Crystal record: In3Na5O4 (P2)

This crystal was modelled from In3Cu5O4 (P2; itself made from Cu2O by substitution) by replacing Cu by Na.

We optimised the atoms and lattice with plane-wave r2SCAN in our DFT code, keeping the symmetry. For comparison we relaxed it with PBE (our DFT code) and the machine-learned potential SevenNet-l3i5.

Computing times, on virtual CPUs of a shared Intel Xeon (Granite Rapids) server
Method | k-points | One run
r2SCAN (our DFT code) | 8×5×6 | 4.7 min on 2 CPUs
r2SCAN (VASP) | 8×5×6 | not given
PBE (our DFT code) | 8×5×6 | 2.3 min on 2 CPUs
r2SCAN (our DFT code, second run) | 8×5×6 | 4.6 min on 1 CPU
HSE06 (our DFT code) | 4×3×3 | 2.5 min on 4 CPUs
SevenNet-l3i5 | n/a | under 1 s on 1 CPU
One run is the wall time to compute the 12-atom cell from scratch, at fixed geometry with those k-points, plus any analysis of its bands, orbitals and charges, which differs between methods.

An atom moved by 1.3 Å as the cell relaxed, so its bonds may not be those that it was built with. A machine-learned potential finds that this structure, once disturbed, distorts and gains at least 52 meV per atom. The density of states is a broadened average over interpolated bands, and can be 20% or more from the value at the Fermi level itself.

{"space_group": "P2 (No. 3)", "abc_angstrom": [4.221, 7.999, 6.608], "angles": [90, 92.08, 90], "sites": [["O", "2e", 0.0461, 0.1464, 0.7758], ["O", "2e", 0.3627, 0.4918, 0.2511], ["Na", "2e", 0.4607, 0.2251, 0.2452], ["Na", "1b", 0, 0.9879, 0.5], ["Na", "1a", 0, 0.409, 0], ["Na", "1b", 0, 0.4377, 0.5], ["In", "2e", 0.4552, 0.7371, 0.2514], ["In", "1a", 0, 0.9647, 0]]}

Formation energy (eV/atom): r2SCAN gives −1.138, PBE gives −1.008, SevenNet-l3i5 gives −1.040
Volume per atom (Å³): r2SCAN gives 18.58, PBE gives 19.62, SevenNet-l3i5 gives 20.24
Density of states within 0.4 eV of E_F (states/eV per atom): r2SCAN gives 0.11, PBE gives 0.14

It has no band gap in r2SCAN, and the states at the Fermi level are mainly In p and O p.

At 0 K, SevenNet-l3i5 finds it unstable, with imaginary vibration at the zone centre (down to 26i cm⁻¹).